Relaxed structures: Sc4AuSeS2

One point defect at a time was put into Sc4AuSeS2: Se-on-S antisite (site 1 of 2); Au vacancy; N interstitial. The perfect cell has 32 atoms. Its lattice was held, and the atoms relaxed.

Sc4AuSeS2 (P2/m), relaxed in r2SCAN:
{"group": "P2/m", "cell": {"a": 6.536, "b": 3.708, "c": 6.705, "beta": 108.26}, "sites": [["Au", "1a", 0, 0, 0], ["S", "1f", 0, 0.5, 0.5], ["S", "1g", 0.5, 0, 0.5], ["Sc", "2m", 0.2418, 0, 0.7328], ["Sc", "2n", 0.2547, 0.5, 0.2659], ["Se", "1e", 0.5, 0.5, 0]]}

Sc4AuSeS2 (P2/m), relaxed in PBEsol:
{"group": "P2/m", "cell": {"a": 6.432, "b": 3.658, "c": 6.645, "beta": 108.06}, "sites": [["Au", "1a", 0, 0, 0], ["S", "1f", 0, 0.5, 0.5], ["S", "1g", 0.5, 0, 0.5], ["Sc", "2m", 0.2438, 0, 0.7279], ["Sc", "2n", 0.2599, 0.5, 0.2722], ["Se", "1e", 0.5, 0.5, 0]]}

A neutral Se-on-S antisite (site 1 of 2) in Sc4AuSeS2 (P2/m), 32-atom cell, relaxed in r2SCAN:
{"group": "C2/m", "cell": {"a": 13.073, "b": 14.831, "c": 7.76, "beta": 124.86}, "sites": [["Au", "8j", 0.2497, 0.3733, 0], ["S", "2c", 0, 0, 0.5], ["S", "4h", 0, 0.2496, 0.5], ["S", "8j", 0.2499, 0.1246, 0.5006], ["Sc", "4i", 0.2444, 0, 0.7365], ["Sc", "4i", 0.2498, 0.5, 0.7416], ["Sc", "8j", 0.0046, 0.3705, 0.2597], ["Sc", "8j", 0.0046, 0.1243, 0.269], ["Sc", "8j", 0.2441, 0.2502, 0.7317], ["Se", "2a", 0, 0, 0], ["Se", "2b", 0, 0.5, 0], ["Se", "2d", 0, 0.5, 0.5], ["Se", "4g", 0, 0.2467, 0]]}

A neutral Se-on-S antisite (site 1 of 2) in Sc4AuSeS2 (P2/m), 32-atom cell, relaxed in PBEsol:
{"group": "C2/m", "cell": {"a": 12.864, "b": 14.632, "c": 7.683, "beta": 124.69}, "sites": [["Au", "8j", 0.2494, 0.3746, 0.9991], ["S", "2c", 0, 0, 0.5], ["S", "4h", 0, 0.2499, 0.5], ["S", "8j", 0.2499, 0.125, 0.5008], ["Sc", "4i", 0.2438, 0, 0.7288], ["Sc", "4i", 0.2498, 0.5, 0.7333], ["Sc", "8j", 0.008, 0.1242, 0.2742], ["Sc", "8j", 0.0084, 0.3703, 0.2639], ["Sc", "8j", 0.2436, 0.2502, 0.7272], ["Se", "2a", 0, 0, 0], ["Se", "2b", 0, 0.5, 0], ["Se", "2d", 0, 0.5, 0.5], ["Se", "4g", 0, 0.246, 0]]}

A neutral Au vacancy in Sc4AuSeS2 (P2/m), 32-atom cell, relaxed in r2SCAN:
{"group": "C2/m", "cell": {"a": 13.073, "b": 14.831, "c": 7.76, "beta": 124.86}, "sites": [["Au", "2b", 0, 0.5, 0], ["Au", "4g", 0, 0.2518, 0], ["S", "2c", 0, 0, 0.5], ["S", "2d", 0, 0.5, 0.5], ["S", "4h", 0, 0.248, 0.5], ["S", "8j", 0.2481, 0.125, 0.4957], ["Sc", "4i", 0.2446, 0, 0.7291], ["Sc", "4i", 0.247, 0.5, 0.7331], ["Sc", "8j", 0.0054, 0.1242, 0.2603], ["Sc", "8j", 0.0061, 0.3756, 0.2696], ["Sc", "8j", 0.2459, 0.2491, 0.7327], ["Se", "8j", 0.2478, 0.124, 0.0004]]}

A neutral Au vacancy in Sc4AuSeS2 (P2/m), 32-atom cell, relaxed in PBEsol:
{"group": "C2/m", "cell": {"a": 12.864, "b": 14.632, "c": 7.683, "beta": 124.69}, "sites": [["Au", "2b", 0, 0.5, 0], ["Au", "4g", 0, 0.2525, 0], ["S", "2c", 0, 0, 0.5], ["S", "2d", 0, 0.5, 0.5], ["S", "4h", 0, 0.2472, 0.5], ["S", "8j", 0.2483, 0.125, 0.4957], ["Sc", "4i", 0.2413, 0, 0.7254], ["Sc", "4i", 0.2437, 0.5, 0.73], ["Sc", "8j", 0.0055, 0.1233, 0.2654], ["Sc", "8j", 0.0068, 0.3752, 0.2763], ["Sc", "8j", 0.2421, 0.249, 0.7277], ["Se", "8j", 0.2485, 0.1244, 0.0009]]}

A neutral N interstitial in Sc4AuSeS2 (P2/m), 32-atom cell, relaxed in r2SCAN:
33
Lattice="4.4449 0 6.3606 -6.5364 7.4155 0.0101 -6.5364 -7.4155 0.0101" pbc="T T T"
Au -6.567 -7.294 0.031
Se -3.346 -1.854 0.035
Se -9.746 1.835 0.049
Se -3.209 1.873 0.039
Au -6.567 3.586 0.031
N -7.488 -1.854 0.725
Sc -8.562 -3.465 1.592
Sc -5.637 -1.854 1.602
Sc -8.562 -0.243 1.592
Sc -2.155 -3.664 1.724
Sc -2.155 -0.044 1.724
Sc -5.563 5.562 1.731
Sc -5.335 -5.617 1.828
Sc -5.335 1.909 1.828
S -7.598 1.838 3.124
S -1.062 1.87 3.114
S -4.315 -3.668 3.215
S -4.315 -0.04 3.215
S -4.277 3.803 3.16
S -4.277 7.32 3.16
S -1.11 -1.854 3.278
S -7.587 -1.854 3.484
Sc -3.253 -5.628 4.541
Sc -3.253 1.92 4.541
Sc 0.111 0.017 4.634
Sc -6.425 3.691 4.644
Sc -6.497 0.112 4.68
Sc 0.039 3.596 4.67
Sc -3.243 5.562 4.778
Sc -3.191 -1.854 5.018
Au -1.951 -4.109 6.274
Se -5.711 -1.854 6.285
Au -1.951 0.401 6.274

A neutral N interstitial in Sc4AuSeS2 (P2/m), 32-atom cell, relaxed in PBEsol:
33
Lattice="4.3781 0 6.314 -6.4322 7.3159 0.0059 -6.4322 -7.3159 0.0059" pbc="T T T"
Au -6.455 -7.181 0.023
Se -3.312 -1.829 0.029
Se -9.569 1.807 0.044
Se -3.137 1.851 0.038
Au -6.455 3.523 0.023
N -7.342 -1.829 0.697
Sc -8.458 -3.412 1.612
Sc -8.458 -0.246 1.612
Sc -2.146 -3.601 1.73
Sc -5.529 -1.829 1.658
Sc -2.146 -0.057 1.73
Sc -5.215 -5.528 1.828
Sc -5.215 1.87 1.828
Sc -5.465 5.487 1.757
S -7.473 1.815 3.07
S -1.041 1.843 3.065
S -4.202 3.754 3.128
S -4.202 7.22 3.128
S -4.239 -3.598 3.19
S -4.239 -0.06 3.19
S -1.099 -1.829 3.273
S -7.467 -1.829 3.458
Sc -3.201 -5.544 4.465
Sc -3.201 1.886 4.465
Sc 0.131 0.037 4.577
Sc -6.36 0.125 4.607
Sc 0.072 3.533 4.601
Sc -6.301 3.62 4.583
Sc -3.217 5.487 4.709
Sc -3.189 -1.829 4.944
Au -1.933 -4.048 6.233
Se -5.638 -1.829 6.239
Au -1.933 0.39 6.233
